Relaxed structures: TiCoNi2Al4

In TiCoNi2Al4, every Ti atom was replaced by Zr, Nb, Ta or W. Each began in the structure of TiCoNi2Al4, and the atoms and the lattice relaxed within its symmetry.

TiCoNi2Al4 (P4/mmm), relaxed in PBEsol (Quantum ESPRESSO):
{"group": "P4/mmm", "cell": {"a": 3.945, "c": 6.502}, "sites": [["Al", "4i", 0, 0.5, 0.271], ["Co", "1a", 0, 0, 0], ["Ni", "1b", 0, 0, 0.5], ["Ni", "1d", 0.5, 0.5, 0.5], ["Ti", "1c", 0.5, 0.5, 0]]}

TiCoNi2Al4 (P4/mmm), relaxed in MS-B86bl (VASP):
{"group": "P4/mmm", "cell": {"a": 3.97, "c": 6.549}, "sites": [["Al", "4i", 0, 0.5, 0.2729], ["Co", "1a", 0, 0, 0], ["Ni", "1b", 0, 0, 0.5], ["Ni", "1d", 0.5, 0.5, 0.5], ["Ti", "1c", 0.5, 0.5, 0]]}

ZrCoNi2Al4 (P4/mmm), relaxed in PBEsol (Quantum ESPRESSO):
{"group": "P4/mmm", "cell": {"a": 3.994, "c": 6.76}, "sites": [["Al", "4i", 0, 0.5, 0.2848], ["Co", "1a", 0, 0, 0], ["Ni", "1b", 0, 0, 0.5], ["Ni", "1d", 0.5, 0.5, 0.5], ["Zr", "1c", 0.5, 0.5, 0]]}

ZrCoNi2Al4 (P4/mmm), relaxed in MS-B86bl (VASP):
{"group": "P4/mmm", "cell": {"a": 4.016, "c": 6.819}, "sites": [["Al", "4i", 0, 0.5, 0.2865], ["Co", "1a", 0, 0, 0], ["Ni", "1b", 0, 0, 0.5], ["Ni", "1d", 0.5, 0.5, 0.5], ["Zr", "1c", 0.5, 0.5, 0]]}

NbCoNi2Al4 (P4/mmm), spin-polarized, relaxed in PBEsol (Quantum ESPRESSO):
{"group": "P4/mmm", "cell": {"a": 3.971, "c": 6.561}, "sites": [["Al", "4i", 0, 0.5, 0.2753], ["Co", "1a", 0, 0, 0], ["Nb", "1c", 0.5, 0.5, 0], ["Ni", "1b", 0, 0, 0.5], ["Ni", "1d", 0.5, 0.5, 0.5]]}

NbCoNi2Al4 (P4/mmm), spin-polarized, relaxed in MS-B86bl (VASP):
{"group": "P4/mmm", "cell": {"a": 4.0, "c": 6.606}, "sites": [["Al", "4i", 0, 0.5, 0.2773], ["Co", "1a", 0, 0, 0], ["Nb", "1c", 0.5, 0.5, 0], ["Ni", "1b", 0, 0, 0.5], ["Ni", "1d", 0.5, 0.5, 0.5]]}

TaCoNi2Al4 (P4/mmm), spin-polarized, relaxed in MS-B86bl (VASP):
{"group": "P4/mmm", "cell": {"a": 3.97, "c": 6.686}, "sites": [["Al", "4i", 0, 0.5, 0.2769], ["Co", "1a", 0, 0, 0], ["Ni", "1b", 0, 0, 0.5], ["Ni", "1d", 0.5, 0.5, 0.5], ["Ta", "1c", 0.5, 0.5, 0]]}

WCoNi2Al4 (P4/mmm), spin-polarized, relaxed in PBEsol (Quantum ESPRESSO):
{"group": "P4/mmm", "cell": {"a": 3.903, "c": 6.609}, "sites": [["Al", "4i", 0, 0.5, 0.2692], ["Co", "1a", 0, 0, 0], ["Ni", "1b", 0, 0, 0.5], ["Ni", "1d", 0.5, 0.5, 0.5], ["W", "1c", 0.5, 0.5, 0]]}

WCoNi2Al4 (P4/mmm), spin-polarized, relaxed in MS-B86bl (VASP):
{"group": "P4/mmm", "cell": {"a": 3.872, "c": 6.849}, "sites": [["Al", "4i", 0, 0.5, 0.2704], ["Co", "1a", 0, 0, 0], ["Ni", "1b", 0, 0, 0.5], ["Ni", "1d", 0.5, 0.5, 0.5], ["W", "1c", 0.5, 0.5, 0]]}

ZrCoNi2Al4 (P4/mmm), held on the lattice of TiCoNi2Al4, relaxed in r2SCAN (VASP):
{"group": "P4/mmm", "cell": {"a": 3.951, "c": 6.517}, "sites": [["Al", "4i", 0, 0.5, 0.2848], ["Co", "1a", 0, 0, 0], ["Ni", "1b", 0, 0, 0.5], ["Ni", "1d", 0.5, 0.5, 0.5], ["Zr", "1c", 0.5, 0.5, 0]]}

ZrCoNi2Al4 (P4/mmm), held on the lattice of TiCoNi2Al4, relaxed in PBEsol (Quantum ESPRESSO):
{"group": "P4/mmm", "cell": {"a": 3.944, "c": 6.502}, "sites": [["Al", "4i", 0, 0.5, 0.2828], ["Co", "1a", 0, 0, 0], ["Ni", "1b", 0, 0, 0.5], ["Ni", "1d", 0.5, 0.5, 0.5], ["Zr", "1c", 0.5, 0.5, 0]]}

ZrCoNi2Al4 (P4/mmm), held on the lattice of TiCoNi2Al4, relaxed in MS-B86bl (VASP):
{"group": "P4/mmm", "cell": {"a": 3.97, "c": 6.549}, "sites": [["Al", "4i", 0, 0.5, 0.2843], ["Co", "1a", 0, 0, 0], ["Ni", "1b", 0, 0, 0.5], ["Ni", "1d", 0.5, 0.5, 0.5], ["Zr", "1c", 0.5, 0.5, 0]]}
